Crystal record: Ca4Cd2As2BiSb (Cm)

This crystal was modelled from Ca2MgAsSb (Cmc21) by replacing 50% of the Sb by Bi in an ordered pattern, then replacing Mg by Cd.

Structure relaxed by r2SCAN in the program VASP. Also run on that structure: the hybrid HSE06 (VASP). Relaxed separately: PBEsol (VASP).

Computing times, on virtual CPUs of a shared Intel Xeon server
Method | k-points | One run
r2SCAN (VASP) | 6×4×6 | not given
r2SCAN (GPAW) | 6×4×6 | 11 min on 8 CPUs
PBEsol (VASP) | 6×4×6 | not given
mBEEF (VASP) | 6×4×6 | not given
GLLB-SC (GPAW) | 6×4×6 | 5.6 min on 4 CPUs
PBE0 (VASP) | 3×2×3 | not given
HSE06 (VASP) | 3×2×3 | not given
One run is the wall time to compute the 10-atom cell from scratch, at fixed geometry with those k-points, plus any analysis of its bands, orbitals and charges, which differs between methods.

Spin-orbit coupling is left out of the properties listed below, though the crystal holds Bi and Sb.

The crystal is monoclinic (Cm). Its primitive cell in POSCAR format:
Ca4Cd2As2BiSb
1.0
0 -4.4666 0
-7.6639 0 -0.0058
-0.0458 -2.2333 -8.3006
Cd Ca As Bi Sb
2 4 2 1 1
Direct
0.4032 0.6686 0.1935
0.5974 0.1653 0.8052
0.0383 0.4954 0.9234
0.9645 0.9922 0.0711
0.2138 0.8793 0.5725
0.785 0.3824 0.4301
0.1785 0.2626 0.6431
0.8218 0.7645 0.3564
0.4246 0.282 0.1508
0.573 0.7862 0.854

At 0 K, the machine-learned potential PET-OMAD-S+D3(BJ) finds no imaginary vibration in a supercell of 20 atoms.

Band gap (eV): r2SCAN gives 0.88, HSE06 gives 1.11, PBEsol gives 0.50
Formation energy (eV/atom): r2SCAN gives −0.997, PBEsol gives −0.843
Volume per atom (Å³): r2SCAN gives 28.41, PBEsol gives 27.32
Harmonic-mean electron mass (m_e): r2SCAN gives 0.134, PBEsol gives 0.091
Harmonic-mean hole mass (m_e): r2SCAN gives 0.37, PBEsol gives 0.20

In r2SCAN the gap is direct. PBE0 typically makes a semiconductor's gap 0.5 eV too wide. The hybrid PBE0 in the program VASP disagrees on the band gap, giving 1.61 eV.